Relaxed structures from a DFT study of Si on Ti's site in Pb2ZrTiO6 (R3m)

They can include metastable forms and reference structures, such as a clean host or a free molecule. Learned potentials proposed many of the starting structures, and made any amorphous part.

A periodic cell (O36Pb12SiTi5Zr6), relaxed in r2SCAN:
60
Lattice="5.7339 -6.621 -4.7477 -2.867 8.2762 -4.7477 5.7339 6.621 4.7477" pbc="T T T"
O 4.152 2.393 -7.522
Pb 2.869 4.884 -7.158
Si 2.869 1.656 -6.33
O 4.202 0.884 -5.381
O 2.864 3.194 -5.391
O 5.712 -1.642 -5.316
O 1.428 5.768 -5.314
O 4.314 5.767 -5.315
O 7.178 5.838 -5.296
Pb 2.868 -1.576 -4.815
Pb 0.058 3.295 -4.805
Pb 5.682 3.285 -4.798
Zr 5.715 0.002 -3.89
Zr 2.867 4.953 -3.883
Zr 8.603 4.995 -3.845
O 4.193 -0.84 -2.858
O 7.251 -0.839 -2.877
O 5.733 1.757 -2.87
O 1.369 4.044 -2.863
O 4.358 4.035 -2.868
O 7.09 4.105 -2.851
O 2.87 6.696 -2.878
O 1.503 9.046 -2.858
O 4.23 9.05 -2.864
O 8.602 6.796 -2.776
O 7.316 9.01 -2.774
Pb 2.901 1.704 -2.465
Pb 8.592 1.668 -2.428
Pb -0.05 6.671 -2.423
Pb 5.794 6.654 -2.433
Ti 8.599 -1.657 -1.501
Ti 2.878 -1.65 -1.503
Ti 0.004 3.312 -1.503
Ti 5.74 3.3 -1.486
Ti 2.869 8.299 -1.493
O 5.749 4.977 -0.58
O 1.426 7.467 -0.561
O 4.306 7.461 -0.567
O 7.268 7.499 -0.634
O 2.87 9.95 -0.551
O 2.838 -0.005 -0.534
O 8.611 -0.007 -0.548
O 10.06 2.446 -0.544
O 1.411 2.47 -0.532
O 4.301 2.476 -0.533
O 7.17 2.465 -0.542
O 4.284 12.454 -0.546
Pb 5.745 0.009 -0.02
Pb 2.881 4.989 -0.031
Zr 5.766 6.639 0.841
Zr 2.833 1.638 0.897
Zr 8.648 1.648 0.901
O 2.856 3.409 1.882
O 8.609 3.393 1.899
O 7.244 5.731 1.875
O 4.245 5.752 1.861
O 5.732 8.378 1.871
O 4.371 10.723 1.904
Pb 5.751 3.347 2.322
Pb 5.742 6.61 4.646

A periodic cell (O36Pb12SiTi5Zr6, charge +2), relaxed in r2SCAN:
60
Lattice="5.7339 -6.621 -4.7477 -2.867 8.2762 -4.7477 5.7339 6.621 4.7477" pbc="T T T"
O 4.166 2.455 -7.515
Si 2.866 1.845 -6.58
O 2.867 3.325 -5.494
O 5.69 -1.599 -5.319
O 3.658 0.918 -5.255
O 4.311 5.84 -5.257
O 7.168 5.79 -5.275
O 1.424 5.863 -5.279
O 2.103 0.907 -5.241
Pb 5.881 3.321 -4.789
Pb 2.891 8.175 -4.782
Zr 2.86 4.807 -4.009
Zr 5.818 -0.052 -3.829
Zr 8.601 5.129 -3.79
O 4.179 -0.796 -2.866
O 5.675 1.763 -2.866
O 7.12 4.084 -2.86
O 1.309 4.167 -2.858
O 4.403 4.159 -2.857
O 2.86 6.649 -2.864
O 8.598 6.925 -2.858
O 7.235 -0.882 -2.81
O 1.514 9.031 -2.843
O 4.204 9.054 -2.845
O 7.288 9.07 -2.75
Pb 5.443 6.435 -2.576
Pb 0.297 6.475 -2.562
Pb 5.76 -3.304 -2.534
Pb 2.906 1.505 -2.498
Pb 8.61 1.804 -2.438
Ti 2.875 -1.677 -1.52
Ti 8.6 -1.653 -1.473
Ti 0.013 3.3 -1.497
Ti 5.727 3.273 -1.485
Ti 2.872 8.306 -1.481
O 2.789 0.026 -0.561
O 5.76 5.011 -0.584
O 1.345 7.512 -0.564
O 4.38 7.507 -0.57
O 8.641 -0.006 -0.52
O 4.288 2.547 -0.502
O 7.178 2.497 -0.541
O 10.047 2.479 -0.541
O 1.411 2.563 -0.487
O 2.867 9.928 -0.531
O 4.288 12.428 -0.544
Pb 2.873 4.756 -0.105
Pb 8.585 4.891 -0.053
Pb 5.582 9.933 -0.039
Zr 2.863 1.6 0.905
Zr 8.617 1.605 0.908
Zr 5.652 6.56 0.906
O 2.848 3.396 1.896
O 8.617 3.398 1.906
O 4.246 5.722 1.939
O 7.23 5.751 1.876
O 5.773 8.368 1.882
O 4.332 10.693 1.886
Pb 5.743 3.282 2.323
Pb 5.745 6.596 4.513

A periodic cell (O36Pb12SiTi5Zr6, charge +4), relaxed in r2SCAN:
60
Lattice="5.7339 -6.621 -4.7477 -2.867 8.2762 -4.7477 5.7339 6.621 4.7477" pbc="T T T"
O 4.133 2.466 -7.66
Si 2.954 1.84 -6.619
O 3.101 3.244 -5.464
O 4.088 0.901 -5.404
O 5.821 -1.613 -5.328
O 1.347 5.776 -5.269
O 4.215 5.876 -5.28
O 2.619 0.794 -5.188
O 7.047 5.693 -5.235
Pb 5.836 3.379 -4.76
Zr 2.847 4.807 -4.024
Zr 5.748 -0.023 -3.858
Zr 8.563 5.152 -3.787
O 4.129 -0.82 -2.882
O 1.341 4.118 -2.869
O 4.455 4.229 -2.866
O 2.834 6.64 -2.851
O 8.555 6.95 -2.856
O 4.215 9.009 -2.862
O 7.18 -0.843 -2.805
O 5.636 1.78 -2.845
O 7.173 4.02 -2.826
O 1.532 9.092 -2.8
Pb 5.939 -3.298 -2.583
Pb 0.273 6.411 -2.554
Pb 5.349 6.488 -2.553
Pb 2.834 1.495 -2.524
O 7.246 9.075 -2.536
Pb 8.509 1.81 -2.41
Ti 2.914 -1.691 -1.538
Ti -0.029 3.273 -1.506
Ti 5.717 3.295 -1.477
Ti 2.824 8.328 -1.491
Ti 8.583 -1.646 -1.45
O 2.764 0.022 -0.562
O 5.86 5.071 -0.601
O 4.352 7.475 -0.589
O 4.197 12.533 -0.553
O 8.547 -0.024 -0.461
O 1.393 2.53 -0.537
O 7.136 2.486 -0.515
O 10.012 2.504 -0.509
O 4.27 2.609 -0.49
O 1.331 7.571 -0.537
O 2.98 9.949 -0.529
Pb 0.244 -0.053 -0.315
Pb 5.88 -0.072 -0.086
Pb 2.701 4.761 -0.131
Pb 8.416 4.831 -0.034
Pb 5.49 9.923 -0.043
Zr 2.931 1.618 0.869
Zr 5.523 6.537 0.938
Zr 8.701 1.567 0.962
O 5.701 8.386 1.849
O 2.676 3.383 1.898
O 8.44 3.385 1.933
O 7.18 5.831 1.851
O 4.374 10.797 1.891
O 4.178 5.662 1.993
Pb 5.821 3.271 2.312

A periodic cell (O36Pb12SiTi5Zr6, charge +1, atomic moments summing to 0.9 μB), relaxed in r2SCAN:
60
Lattice="5.7339 -6.621 -4.7477 -2.867 8.2762 -4.7477 5.7339 6.621 4.7477" pbc="T T T"
O 4.15 2.394 -7.527
Pb 2.869 4.892 -7.159
Si 2.87 1.658 -6.342
O 4.199 0.89 -5.385
O 2.863 3.195 -5.4
O 5.709 -1.635 -5.322
O 1.428 5.765 -5.313
O 4.313 5.756 -5.316
O 7.18 5.834 -5.297
Pb 2.869 -1.593 -4.806
Pb 0.056 3.304 -4.784
Pb 5.679 3.29 -4.777
Zr 5.725 -0.002 -3.882
Zr 2.869 4.963 -3.881
Zr 8.605 4.996 -3.847
O 4.191 -0.841 -2.861
O 7.251 -0.844 -2.873
O 5.733 1.76 -2.874
O 1.367 4.046 -2.868
O 4.357 4.035 -2.869
O 7.082 4.109 -2.858
O 2.872 6.702 -2.878
O 1.502 9.041 -2.859
O 4.228 9.048 -2.867
O 8.604 6.8 -2.783
O 7.318 9.009 -2.777
Pb 2.903 1.706 -2.451
Pb 8.592 1.654 -2.424
Pb -0.052 6.675 -2.407
Pb 5.787 6.656 -2.426
Ti 2.88 -1.651 -1.502
Ti 8.602 -1.661 -1.499
Ti 0.003 3.311 -1.499
Ti 5.743 3.302 -1.485
Ti 2.87 8.298 -1.488
O 5.75 4.984 -0.588
O 1.421 7.468 -0.561
O 4.311 7.463 -0.568
O 7.271 7.504 -0.64
O 2.87 9.952 -0.552
O 2.834 -0.009 -0.534
O 8.611 -0.01 -0.547
O 10.058 2.449 -0.549
O 1.411 2.475 -0.535
O 4.301 2.477 -0.534
O 7.169 2.468 -0.544
O 4.284 12.449 -0.549
Pb 5.744 0.019 -0.021
Pb 2.879 4.979 -0.029
Zr 5.761 6.633 0.845
Zr 2.834 1.637 0.895
Zr 8.651 1.645 0.898
O 2.855 3.406 1.884
O 8.615 3.391 1.898
O 4.244 5.749 1.863
O 7.244 5.727 1.872
O 5.734 8.381 1.866
O 4.378 10.723 1.896
Pb 5.754 3.348 2.322
Pb 5.744 6.605 4.642

A periodic cell (O36Pb12SiTi5Zr6, charge +3, atomic moments summing to 0.9 μB), relaxed in r2SCAN:
60
Lattice="5.7339 -6.621 -4.7477 -2.867 8.2762 -4.7477 5.7339 6.621 4.7477" pbc="T T T"
O 4.165 2.444 -7.592
Si 2.884 1.882 -6.658
O 2.95 3.263 -5.511
O 5.717 -1.601 -5.317
O 3.707 0.934 -5.301
O 7.134 5.73 -5.263
O 1.404 5.81 -5.285
O 4.283 5.834 -5.258
O 2.258 0.905 -5.223
Pb 5.892 3.361 -4.793
Pb 2.908 8.176 -4.794
Zr 2.857 4.804 -4
Zr 5.822 -0.047 -3.823
Zr 8.588 5.157 -3.786
O 4.17 -0.808 -2.876
O 5.62 1.759 -2.86
O 7.14 4.049 -2.856
O 1.311 4.142 -2.861
O 4.412 4.18 -2.852
O 2.83 6.629 -2.872
O 7.221 -0.883 -2.786
O 8.561 6.952 -2.819
O 4.214 9.008 -2.849
O 1.532 9.053 -2.819
O 7.27 9.102 -2.708
Pb 5.839 -3.247 -2.56
Pb 0.322 6.465 -2.562
Pb 5.402 6.467 -2.574
Pb 2.94 1.505 -2.45
Pb 8.609 1.85 -2.464
Ti 2.882 -1.692 -1.526
Ti 8.601 -1.644 -1.451
Ti 0.008 3.301 -1.505
Ti 5.733 3.293 -1.488
Ti 2.863 8.312 -1.469
O 2.806 0.027 -0.559
O 5.8 5.019 -0.578
O 4.364 7.472 -0.573
O 8.636 -0.029 -0.492
O 1.387 2.528 -0.502
O 7.166 2.49 -0.538
O 10.021 2.502 -0.538
O 4.275 2.575 -0.498
O 1.347 7.522 -0.546
O 2.917 9.928 -0.518
O 4.268 12.469 -0.518
Pb 0.122 0.036 -0.322
Pb 2.847 4.763 -0.111
Pb 8.549 4.8 -0.031
Pb 5.522 9.938 -0.05
Zr 2.908 1.615 0.899
Zr 8.617 1.589 0.905
Zr 5.613 6.54 0.924
O 2.775 3.386 1.9
O 8.537 3.397 1.912
O 7.205 5.777 1.903
O 5.72 8.362 1.88
O 4.325 10.716 1.887
O 4.228 5.67 1.954
Pb 5.756 3.297 2.319

A periodic cell (O36Pb12SiTi5Zr6, charge +4), relaxed in r2SCAN:
60
Lattice="5.7339 -6.621 -4.7477 -2.867 8.2762 -4.7477 5.7339 6.621 4.7477" pbc="T T T"
O 2.535 1.028 -7.508
O 4.17 2.541 -7.157
Si 3.058 1.752 -5.954
O 7.211 5.791 -5.374
O 4.161 0.719 -5.271
O 1.6 1.137 -5.173
O 4.344 5.9 -5.217
O 2.98 3.219 -5.09
O 4.409 -4.042 -5.034
O 5.822 -1.718 -4.997
O -1.369 6.006 -5.007
O 1.397 5.984 -5.018
Pb 5.638 3.46 -4.879
Zr 8.537 4.825 -4.083
Zr 2.78 4.934 -3.978
Zr 5.63 0.036 -3.941
Pb 5.543 -3.091 -2.949
Pb 8.669 1.35 -2.854
O 7.226 3.872 -2.888
Pb -0.094 6.384 -2.899
O 7.298 -0.681 -2.79
O 5.458 1.833 -2.827
O 4.556 4.481 -2.846
O 3.075 6.815 -2.781
O 1.599 9.206 -2.801
O 1.574 -0.786 -2.703
O 7.551 6.383 -2.653
O 5.212 8.7 -2.671
O 4.362 -0.91 -2.611
O 1.395 4.287 -2.619
O -1.426 4.425 -2.584
Pb 2.837 1.576 -2.363
Pb 5.282 6.555 -2.365
Ti 2.792 -1.743 -1.589
Ti -0.008 3.325 -1.571
Ti 5.692 3.277 -1.588
Ti 8.485 -1.621 -1.532
Ti 2.668 8.277 -1.528
Pb 8.502 5.002 -0.658
O 5.912 5.155 -0.666
O 8.794 0.07 -0.605
Pb 5.653 9.747 -0.555
O 3.135 9.927 -0.634
O 4.287 2.723 -0.49
O 4.355 7.518 -0.472
Pb 5.411 -0.11 -0.359
O 2.974 0.115 -0.434
O 1.433 2.558 -0.423
O 7.047 2.577 -0.424
O 1.439 7.621 -0.399
Pb 2.677 4.785 -0.24
Zr 8.516 1.744 0.581
Zr 5.884 6.711 0.795
Zr 2.64 1.582 1.004
Pb 5.337 3.395 1.905
O 2.909 3.468 1.891
O 4.424 5.835 1.941
O 5.679 8.443 2.033
O 8.684 3.247 2.16
Pb 5.561 6.444 4.134

A periodic cell (O36Pb12SiTi5Zr6, charge +2), relaxed in HSE06:
60
Lattice="5.7339 -6.621 -4.7477 -2.867 8.2762 -4.7477 5.7339 6.621 4.7477" pbc="T T T"
O 4.152 2.469 -7.548
Si 2.863 1.871 -6.591
O 2.864 3.356 -5.515
O 5.717 -1.612 -5.315
O 2.116 0.93 -5.268
O 3.626 0.937 -5.275
O 4.32 5.842 -5.273
O 7.167 5.788 -5.29
O 1.409 5.864 -5.295
Pb 5.874 3.324 -4.747
Pb 2.892 8.192 -4.742
Zr 2.864 4.813 -4.006
Zr 5.842 -0.054 -3.811
Zr 8.597 5.134 -3.785
O 4.187 -0.792 -2.884
O 5.689 1.759 -2.881
O 7.116 4.096 -2.867
O 1.308 4.164 -2.879
O 4.402 4.156 -2.876
O 2.859 6.637 -2.887
O 8.596 6.925 -2.904
O 1.511 9.021 -2.854
O 4.209 9.047 -2.852
O 7.251 -0.875 -2.809
O 7.299 9.091 -2.78
Pb 5.773 -3.297 -2.498
Pb 2.911 1.478 -2.491
Pb 5.431 6.411 -2.541
Pb 0.306 6.454 -2.528
Pb 8.616 1.823 -2.407
Ti 2.873 -1.682 -1.504
Ti 0.019 3.295 -1.476
Ti 5.725 3.265 -1.462
Ti 2.872 8.307 -1.458
Ti 8.605 -1.645 -1.448
O 2.795 0.016 -0.571
O 10.044 2.491 -0.558
O 5.736 4.992 -0.581
O 1.365 7.496 -0.568
O 4.356 7.489 -0.578
O 4.283 12.435 -0.564
O 8.645 -0.013 -0.518
O 4.294 2.534 -0.521
O 7.167 2.495 -0.549
O 1.406 2.555 -0.515
O 2.869 9.912 -0.544
Pb 2.881 4.752 -0.06
Pb 8.591 4.908 -0.011
Pb 5.591 9.928 0.007
Zr 2.871 1.597 0.905
Zr 8.611 1.612 0.914
Zr 5.635 6.551 0.918
O 2.849 3.384 1.876
O 8.603 3.401 1.89
O 4.239 5.716 1.936
O 7.232 5.768 1.856
O 5.749 8.366 1.86
O 4.339 10.715 1.875
Pb 5.737 3.271 2.343
Pb 5.743 6.591 4.545

A periodic cell (O36Pb12SiTi5Zr6), relaxed in HSE06:
60
Lattice="5.7339 -6.621 -4.7477 -2.867 8.2762 -4.7477 5.7339 6.621 4.7477" pbc="T T T"
O 4.158 2.398 -7.55
Pb 2.872 4.87 -7.143
Si 2.868 1.654 -6.324
O 4.196 0.884 -5.4
O 2.862 3.19 -5.413
O 5.713 -1.649 -5.33
O 1.423 5.771 -5.329
O 4.315 5.764 -5.328
O 7.173 5.835 -5.309
Pb 2.872 -1.573 -4.776
Pb 0.058 3.291 -4.767
Pb 5.682 3.281 -4.764
Pb 2.878 8.292 -4.725
Zr 5.726 -0.003 -3.873
Zr 2.866 4.967 -3.866
Zr 8.606 4.988 -3.835
O 4.194 -0.843 -2.876
O 7.249 -0.844 -2.883
O 5.728 1.752 -2.884
O 1.369 4.047 -2.879
O 4.354 4.038 -2.884
O 7.091 4.105 -2.868
O 2.868 6.695 -2.886
O 1.499 9.05 -2.871
O 4.23 9.053 -2.877
O 8.599 6.787 -2.803
O 7.307 9.015 -2.802
Pb 2.905 1.711 -2.442
Pb 8.597 1.668 -2.404
Pb -0.062 6.683 -2.4
Pb 5.808 6.668 -2.414
Ti 8.6 -1.66 -1.476
Ti 2.88 -1.647 -1.485
Ti 0.004 3.314 -1.485
Ti 5.743 3.307 -1.475
Ti 2.869 8.298 -1.473
O 7.268 7.499 -0.651
O 8.613 -0.014 -0.561
O 4.307 2.482 -0.553
O 7.162 2.474 -0.562
O 10.06 2.453 -0.56
O 5.746 4.972 -0.594
O 1.428 7.468 -0.574
O 4.302 7.466 -0.58
O 2.87 9.939 -0.565
O 4.291 12.452 -0.562
O 2.841 -0.013 -0.548
O 1.408 2.477 -0.548
Pb 2.881 4.984 0.015
Zr 2.839 1.641 0.901
Zr 8.642 1.654 0.909
Zr 5.758 6.638 0.858
O 2.857 3.4 1.876
O 8.609 3.388 1.889
O 4.245 5.748 1.852
O 7.242 5.733 1.859
O 5.733 8.373 1.862
O 4.37 10.722 1.89
Pb 5.76 3.349 2.344
Pb 5.745 6.611 4.702

A periodic cell (O36Pb12SiTi5Zr6, charge +1, net moment 1 μB), relaxed in HSE06:
60
Lattice="5.7339 -6.621 -4.7477 -2.867 8.2762 -4.7477 5.7339 6.621 4.7477" pbc="T T T"
O 4.076 2.483 -7.617
Si 2.701 1.694 -6.411
O 4.007 0.979 -5.419
O 2.805 3.155 -5.41
O 5.697 -1.628 -5.321
O 4.318 5.745 -5.322
O 1.403 5.756 -5.327
O 7.171 5.807 -5.284
Pb 0.042 3.305 -4.787
Pb 5.867 3.316 -4.758
Pb 2.922 -1.677 -4.734
Pb 2.869 8.258 -4.732
Zr 2.914 4.887 -3.917
Zr 5.851 -0.061 -3.835
Zr 8.635 5.075 -3.791
O 4.208 -0.832 -2.886
O 5.678 1.73 -2.902
O 4.354 4.034 -2.863
O 1.313 4.109 -2.894
O 7.091 4.104 -2.873
O 2.761 6.633 -2.905
O 1.477 9.005 -2.858
O 4.212 9.008 -2.859
O 7.279 -0.886 -2.834
O 7.262 9.026 -2.797
O 8.55 6.834 -2.723
Pb 5.837 -3.397 -2.455
Pb 0.299 6.582 -2.505
Pb 3.035 1.62 -2.439
Pb 8.726 1.75 -2.438
Pb 5.731 6.626 -2.424
Ti 2.906 -1.669 -1.488
Ti 8.635 -1.644 -1.462
Ti 0.041 3.33 -1.489
Ti 5.761 3.288 -1.479
Ti 2.886 8.342 -1.452
O 7.111 7.558 -0.681
O 2.853 -0.022 -0.557
O 1.393 2.475 -0.553
O 4.308 2.467 -0.551
O 7.167 2.471 -0.555
O 5.708 4.946 -0.58
O 4.235 7.418 -0.563
O 1.383 7.473 -0.572
O 8.623 -0.024 -0.543
O 10.055 2.464 -0.546
O 2.838 9.922 -0.518
O 4.285 12.453 -0.542
Pb 0.068 0.096 -0.108
Pb 3.025 4.936 -0.016
Zr 5.795 6.662 0.837
Zr 2.842 1.629 0.912
Zr 8.608 1.636 0.892
O 2.864 3.382 1.885
O 8.578 3.395 1.866
O 4.282 5.711 1.864
O 7.239 5.737 1.862
O 5.685 8.378 1.874
O 4.321 10.706 1.919
Pb 5.76 3.443 2.345

A periodic cell (O36Pb12SiTi5Zr6, charge +4), relaxed in HSE06:
60
Lattice="5.7339 -6.621 -4.7477 -2.867 8.2762 -4.7477 5.7339 6.621 4.7477" pbc="T T T"
O 4.152 2.477 -7.676
O 1.546 2.459 -7.326
Si 2.981 1.852 -6.617
O 3.118 3.286 -5.482
O 4.088 0.925 -5.405
O 5.81 -1.621 -5.334
O 1.349 5.795 -5.286
O 4.23 5.88 -5.291
O 2.643 0.811 -5.205
O 7.052 5.705 -5.247
Pb 5.836 3.39 -4.693
Zr 2.841 4.806 -4.032
Zr 5.746 -0.024 -3.854
Zr 8.568 5.169 -3.783
O 4.122 -0.808 -2.899
O 5.654 1.789 -2.869
O 1.32 4.119 -2.907
O 4.443 4.218 -2.887
O 2.849 6.629 -2.875
O 8.598 6.945 -2.892
O 4.223 9.013 -2.865
O 7.169 -0.851 -2.822
O 7.154 4.045 -2.844
O 1.544 9.071 -2.826
Pb 5.956 -3.303 -2.548
Pb 2.812 1.48 -2.525
Pb 0.283 6.399 -2.525
Pb 5.309 6.465 -2.512
Pb 8.497 1.82 -2.369
Ti 2.919 -1.698 -1.523
Ti -0.035 3.267 -1.478
Ti 5.706 3.287 -1.45
Ti 2.816 8.335 -1.475
Ti 8.593 -1.635 -1.428
O 2.758 0.012 -0.575
O 1.384 2.535 -0.559
O 5.814 5.061 -0.607
O 4.335 7.472 -0.595
O 1.346 7.554 -0.553
O 4.209 12.516 -0.57
O 8.552 -0.025 -0.468
O 7.119 2.496 -0.528
O 10.018 2.495 -0.521
O 4.274 2.594 -0.508
O 2.968 9.934 -0.543
Pb 0.237 -0.061 -0.271
Pb 2.7 4.756 -0.073
Pb 5.881 -0.064 -0.047
Pb 8.418 4.854 0.009
Pb 5.483 9.921 0.023
Zr 2.946 1.608 0.87
Zr 5.499 6.531 0.939
Zr 8.71 1.566 0.985
O 7.168 5.827 1.821
O 5.688 8.379 1.83
O 2.688 3.375 1.875
O 8.457 3.384 1.918
O 4.361 10.783 1.876
O 4.156 5.669 1.983
Pb 5.83 3.266 2.33

A periodic cell (O36Pb12SiTi5Zr6, charge +1, net moment 1 μB), relaxed in HSE06:
60
Lattice="5.7339 -6.621 -4.7477 -2.867 8.2762 -4.7477 5.7339 6.621 4.7477" pbc="T T T"
O 4.156 2.399 -7.556
Pb 2.873 4.88 -7.144
Si 2.866 1.659 -6.343
O 4.194 0.894 -5.413
O 2.86 3.192 -5.423
O 5.708 -1.637 -5.341
O 1.423 5.764 -5.329
O 4.316 5.751 -5.327
O 7.175 5.828 -5.31
Pb 2.872 -1.595 -4.765
Pb 0.067 3.302 -4.733
Pb 5.672 3.289 -4.732
Pb 2.878 8.301 -4.722
Zr 5.734 -0.013 -3.864
Zr 2.867 4.982 -3.866
Zr 8.607 4.991 -3.844
O 4.194 -0.847 -2.876
O 7.246 -0.85 -2.876
O 5.728 1.756 -2.889
O 1.366 4.049 -2.884
O 4.355 4.038 -2.888
O 7.08 4.107 -2.879
O 2.868 6.701 -2.882
O 1.497 9.044 -2.87
O 4.231 9.05 -2.878
O 8.604 6.789 -2.811
O 7.31 9.013 -2.809
Pb 2.904 1.704 -2.435
Pb 8.597 1.652 -2.404
Pb -0.068 6.698 -2.378
Pb 5.807 6.68 -2.398
Ti 8.604 -1.664 -1.472
Ti 2.881 -1.647 -1.482
Ti 0.004 3.313 -1.481
Ti 5.744 3.307 -1.471
Ti 2.87 8.297 -1.468
O 7.269 7.508 -0.66
O 8.612 -0.018 -0.56
O 1.407 2.483 -0.552
O 4.308 2.482 -0.555
O 7.16 2.477 -0.564
O 10.059 2.458 -0.565
O 5.748 4.981 -0.604
O 1.422 7.469 -0.573
O 4.306 7.468 -0.58
O 2.871 9.938 -0.565
O 4.291 12.443 -0.566
O 2.838 -0.017 -0.547
Pb 2.88 4.973 0.014
Zr 2.839 1.641 0.902
Zr 8.645 1.649 0.908
Zr 5.752 6.628 0.861
O 2.856 3.397 1.88
O 8.614 3.384 1.889
O 4.244 5.745 1.857
O 7.241 5.728 1.858
O 5.736 8.38 1.853
O 4.381 10.722 1.876
Pb 5.763 3.345 2.343
Pb 5.748 6.607 4.694

A periodic cell (O36Pb12SiTi5Zr6, charge +4), relaxed in HSE06:
60
Lattice="5.7339 -6.621 -4.7477 -2.867 8.2762 -4.7477 5.7339 6.621 4.7477" pbc="T T T"
O 2.524 1.013 -7.486
O 4.17 2.545 -7.164
Si 3.053 1.754 -5.941
O 7.215 5.799 -5.384
O 4.17 0.732 -5.262
O 4.34 5.904 -5.259
O 1.615 1.136 -5.145
O 2.974 3.238 -5.097
O 4.412 -4.057 -5.039
O 5.799 -1.715 -5.008
O -1.36 5.998 -5.026
O 1.414 5.993 -5.024
Pb 5.623 3.44 -4.848
Zr 8.537 4.801 -4.075
Zr 2.773 4.939 -3.966
Zr 5.624 0.034 -3.932
Pb 5.511 -3.067 -2.926
O 7.224 3.873 -2.92
O 4.581 4.521 -2.87
Pb -0.104 6.337 -2.877
O 7.303 -0.7 -2.82
Pb 8.652 1.333 -2.819
O 5.481 1.841 -2.836
O 3.101 6.83 -2.786
O 1.586 9.19 -2.806
O 1.576 -0.798 -2.697
O 5.3 8.691 -2.693
O 4.364 -0.91 -2.623
O 1.383 4.293 -2.629
O -1.435 4.428 -2.591
O 7.555 6.409 -2.645
Pb 2.843 1.577 -2.336
Pb 5.286 6.563 -2.324
Ti 2.773 -1.754 -1.585
Ti 5.702 3.272 -1.591
Ti 8.465 -1.631 -1.525
Ti 0.005 3.306 -1.547
Ti 2.638 8.272 -1.521
Pb 8.492 5.033 -0.664
O 5.926 5.18 -0.676
O 8.783 0.074 -0.642
Pb 5.651 9.713 -0.576
O 3.111 9.919 -0.643
O 4.302 2.751 -0.543
O 4.381 7.535 -0.489
O 2.971 0.131 -0.436
O 1.436 2.565 -0.425
O 7.061 2.581 -0.445
O 1.447 7.598 -0.419
Pb 5.369 -0.113 -0.323
Pb 2.678 4.777 -0.206
Zr 8.52 1.761 0.574
Zr 5.894 6.715 0.818
Zr 2.618 1.568 1.033
Pb 5.316 3.397 1.941
O 2.927 3.464 1.876
O 4.435 5.837 1.924
O 5.686 8.447 2.045
O 8.69 3.263 2.149
Pb 5.538 6.418 4.147

A periodic cell (O36Pb12SiTi5Zr6, charge +3, net moment 1 μB), relaxed in DD-RSH-CAM:
60
Lattice="5.7339 -6.621 -4.7477 -2.867 8.2762 -4.7477 5.7339 6.621 4.7477" pbc="T T T"
O 4.145 2.531 -7.674
O 2.877 0.39 -7.604
Si 2.879 1.982 -6.756
O 2.906 3.301 -5.585
O 5.753 -1.626 -5.312
O 2.385 0.938 -5.273
O 3.69 0.975 -5.342
O 1.383 5.824 -5.305
O 4.291 5.801 -5.298
O 7.136 5.758 -5.246
Pb 5.926 3.363 -4.727
Pb 2.931 8.148 -4.727
Zr 2.858 4.765 -4.032
Zr 5.862 -0.056 -3.779
Zr 8.584 5.221 -3.742
O 4.179 -0.816 -2.882
O 5.694 1.754 -2.868
O 1.298 4.144 -2.896
O 4.404 4.142 -2.896
O 2.858 6.584 -2.914
O 7.24 -0.912 -2.784
O 7.129 4.104 -2.847
O 1.524 9.001 -2.828
O 4.2 9.014 -2.85
O 7.263 9.121 -2.801
Pb 5.869 -3.235 -2.523
Pb 0.38 6.424 -2.526
Pb 5.331 6.415 -2.52
Pb 2.939 1.501 -2.39
Pb 8.606 1.9 -2.413
Pb 2.908 11.565 -2.343
Ti 2.893 -1.703 -1.506
Ti 0.008 3.311 -1.484
Ti 5.729 3.283 -1.466
Ti 8.611 -1.631 -1.412
Ti 2.854 8.317 -1.434
O 2.772 0.011 -0.581
O 1.39 2.519 -0.566
O 10.018 2.521 -0.566
O 5.701 4.978 -0.567
O 1.392 7.466 -0.553
O 4.319 7.456 -0.571
O 8.571 -0.037 -0.487
O 4.272 2.52 -0.549
O 7.153 2.522 -0.544
O 2.886 9.897 -0.525
O 4.256 12.474 -0.542
Pb 0.182 0.045 -0.316
Pb 2.84 4.749 -0.046
Pb 5.514 9.934 0.022
Pb 8.553 4.787 0.057
Zr 2.954 1.617 0.909
Zr 8.592 1.579 0.908
Zr 5.552 6.522 0.957
O 2.817 3.373 1.87
O 8.525 3.402 1.897
O 7.178 5.772 1.865
O 5.686 8.358 1.855
O 4.319 10.744 1.868
O 4.193 5.681 1.991

A periodic cell (O36Pb12SiTi5Zr6, charge +2), relaxed in DD-RSH-CAM:
60
Lattice="5.7339 -6.621 -4.7477 -2.867 8.2762 -4.7477 5.7339 6.621 4.7477" pbc="T T T"
O 4.151 2.469 -7.563
Si 2.862 1.895 -6.603
O 2.872 3.368 -5.526
O 5.735 -1.614 -5.318
O 2.118 0.955 -5.314
O 3.615 0.958 -5.319
O 4.322 5.834 -5.281
O 7.164 5.784 -5.287
O 1.407 5.858 -5.312
Pb 5.877 3.317 -4.721
Pb 2.892 8.183 -4.726
Zr 2.861 4.814 -4.002
Zr 5.861 -0.055 -3.796
Zr 8.599 5.137 -3.779
O 4.184 -0.79 -2.902
O 5.703 1.762 -2.88
O 7.115 4.102 -2.87
O 1.3 4.163 -2.891
O 4.407 4.156 -2.885
O 2.862 6.636 -2.897
O 8.59 6.933 -2.923
O 1.516 9.016 -2.863
O 4.204 9.044 -2.86
O 7.262 -0.886 -2.803
O 7.303 9.103 -2.798
Pb 5.777 -3.307 -2.488
Pb 2.914 1.459 -2.478
Pb 0.326 6.438 -2.506
Pb 5.41 6.399 -2.519
Pb 8.617 1.828 -2.38
Pb 2.87 11.543 -2.365
Ti 2.871 -1.683 -1.499
Ti 0.022 3.297 -1.47
Ti 5.723 3.263 -1.459
Ti 2.869 8.304 -1.455
Ti 8.606 -1.637 -1.438
O 2.799 0.013 -0.579
O 7.165 2.499 -0.554
O 10.043 2.502 -0.565
O 5.72 4.985 -0.579
O 1.374 7.485 -0.57
O 4.343 7.475 -0.581
O 2.865 9.902 -0.55
O 4.282 12.442 -0.57
O 8.65 -0.013 -0.509
O 1.407 2.546 -0.532
O 4.296 2.525 -0.531
Pb 2.878 4.729 -0.046
Pb 8.592 4.927 0.014
Pb 5.586 9.922 0.028
Zr 2.875 1.59 0.911
Zr 8.603 1.62 0.925
Zr 5.615 6.553 0.932
O 7.239 5.788 1.839
O 2.854 3.377 1.868
O 8.599 3.417 1.882
O 4.236 5.704 1.946
O 5.732 8.374 1.858
O 4.345 10.725 1.867
Pb 5.74 6.599 4.568
